Relaxed structures: La2Ti2O7

The amount of As in La2Ti2O7 was varied, by putting it in place of one O atom (site 5 of 7) in cells of 44 and 22 atoms. In each cell the atoms and the lattice relaxed.

As substituting for O (site 5 of 7) in La2Ti2O7 (Cmc21), 7.14% As, spin-polarized, relaxed in PBEsol:
22
Lattice="3.8381 0 0 0 0.3236 5.7192 1.919 -14.1562 -0.752" pbc="T T T"
O 1.919 -13.877 -0.246
La 1.919 -6.316 0.036
O 1.919 -11.328 0.189
La 3.838 -12.709 0.813
Ti 1.919 -9.502 0.886
O 3.838 -9.662 1.119
Ti 3.838 -1.488 1.225
O 3.838 -5.503 1.434
O 1.919 -1.29 1.586
O 1.919 -7.853 1.888
O 3.838 -2.866 2.711
As 1.919 -13.832 2.878
O 1.919 -10.217 2.92
Ti 3.838 -4.771 3.031
La 3.838 -8.557 3.355
O 1.919 -4.495 3.63
La 1.919 -2.058 3.984
Ti 1.919 -11.596 4.064
O 3.838 -11.677 4.198
O 3.838 -6.201 4.3
O 1.919 -8.26 4.993
O 3.838 -2.224 5.515
